Relaxed structures: AgInTe2

In AgInTe2, a fraction x of the Te atoms was replaced by Se. Every composition used one cell of 8 atoms with 4 of these sites, and the atoms and the lattice relaxed.

AgInTe2 (I-42d), relaxed in OFR2 (VASP):
{"group": "I-42d", "cell": {"a": 6.444, "c": 12.745}, "sites": [["Ag", "4a", 0, 0, 0], ["In", "4b", 0, 0, 0.5], ["Te", "8d", 0.2438, 0.75, 0.125]]}

AgInTe2 (I-42d), relaxed in HISS+SOC (our DFT code):
{"group": "I-42d", "cell": {"a": 6.509, "c": 12.746}, "sites": [["Ag", "4a", 0, 0, 0], ["In", "4b", 0, 0, 0.5], ["Te", "8d", 0.2482, 0.75, 0.625]]}

Ag2In2Te3Se (C2), relaxed in OFR2 (VASP):
{"group": "C2", "cell": {"a": 13.968, "b": 6.369, "c": 6.336, "beta": 116.37}, "sites": [["Ag", "4c", 0.1187, 0.8857, 0.8572], ["In", "4c", 0.1223, 0.3647, 0.3812], ["Se", "2b", 0, 0.128, 0.5], ["Te", "2a", 0, 0.6263, 0], ["Te", "4c", 0.2498, 0.6224, 0.759]]}

Ag2In2Te3Se (C2), relaxed in r2SCAN+D3(BJ) (our DFT code):
{"group": "C2", "cell": {"a": 13.978, "b": 6.41, "c": 6.366, "beta": 116.46}, "sites": [["Ag", "4c", 0.1184, 0.8856, 0.8553], ["In", "4c", 0.1223, 0.3649, 0.381], ["Se", "2b", 0, 0.1317, 0.5], ["Te", "2a", 0, 0.624, 0], ["Te", "4c", 0.25, 0.1216, 0.2429]]}

Ag2In2Te3Se (C2), relaxed in HISS+SOC (our DFT code):
{"group": "C2", "cell": {"a": 13.971, "b": 6.443, "c": 6.396, "beta": 116.53}, "sites": [["Ag", "4c", 0.1191, 0.8858, 0.8572], ["In", "4c", 0.122, 0.3652, 0.381], ["Se", "2b", 0, 0.1367, 0.5], ["Te", "2a", 0, 0.618, 0], ["Te", "4c", 0.25, 0.6217, 0.7507]]}

AgInTeSe (I212121), relaxed in OFR2 (VASP):
{"group": "I2_12_12_1", "cell": {"a": 6.225, "b": 6.318, "c": 12.259}, "sites": [["Ag", "4c", 0, 0.25, 0.6115], ["In", "4c", 0, 0.25, 0.1198], ["Se", "4b", 0.25, 0.009, 0], ["Te", "4a", 0.2372, 0.5, 0.75]]}

AgInTeSe (I212121), relaxed in r2SCAN+D3(BJ) (our DFT code):
{"group": "I2_12_12_1", "cell": {"a": 6.247, "b": 6.366, "c": 12.242}, "sites": [["Ag", "4c", 0, 0.25, 0.6103], ["In", "4c", 0, 0.25, 0.12], ["Se", "4b", 0.25, 0.0127, 0], ["Te", "4a", 0.239, 0.5, 0.75]]}

AgInTeSe (I212121), relaxed in HISS+SOC (our DFT code):
{"group": "I2_12_12_1", "cell": {"a": 6.277, "b": 6.396, "c": 12.24}, "sites": [["Ag", "4c", 0, 0.25, 0.6124], ["In", "4c", 0, 0.25, 0.1191], ["Se", "4b", 0.25, 0.0177, 0], ["Te", "4a", 0.2463, 0.5, 0.75]]}

AgInTeSe (I212121), relaxed in WC (SIESTA):
{"group": "I2_12_12_1", "cell": {"a": 6.235, "b": 6.382, "c": 12.35}, "sites": [["Ag", "4c", 0, 0.25, 0.6091], ["In", "4c", 0, 0.25, 0.1214], ["Se", "4b", 0.25, 0.009, 0], ["Te", "4a", 0.2325, 0.5, 0.75]]}

Ag2In2TeSe3 (C2), relaxed in OFR2 (VASP):
{"group": "C2", "cell": {"a": 13.497, "b": 6.144, "c": 6.204, "beta": 116.64}, "sites": [["Ag", "4c", 0.1324, 0.1357, 0.3697], ["In", "4c", 0.1273, 0.6154, 0.8852], ["Se", "2a", 0, 0.3723, 0], ["Se", "4c", 0.2499, 0.3709, 0.7562], ["Te", "2b", 0, 0.8837, 0.5]]}

Ag2In2TeSe3 (C2), relaxed in HISS+SOC (our DFT code):
{"group": "C2", "cell": {"a": 13.48, "b": 6.201, "c": 6.274, "beta": 116.89}, "sites": [["Ag", "4c", 0.1318, 0.1357, 0.3691], ["In", "4c", 0.1277, 0.6158, 0.8859], ["Se", "2a", 0, 0.3817, 0], ["Se", "4c", 0.2498, 0.3705, 0.765], ["Te", "2b", 0, 0.8744, 0.5]]}

AgInSe2 (I-42d), relaxed in HISS+SOC (our DFT code):
{"group": "I-42d", "cell": {"a": 6.145, "c": 11.794}, "sites": [["Ag", "4a", 0, 0, 0], ["In", "4b", 0, 0, 0.5], ["Se", "8d", 0.2379, 0.75, 0.625]]}

AgInSe2 (I-42d), relaxed in WC (SIESTA):
{"group": "I-42d", "cell": {"a": 6.121, "c": 11.954}, "sites": [["Ag", "4a", 0, 0, 0], ["In", "4b", 0, 0, 0.5], ["Se", "8d", 0.2495, 0.75, 0.625]]}
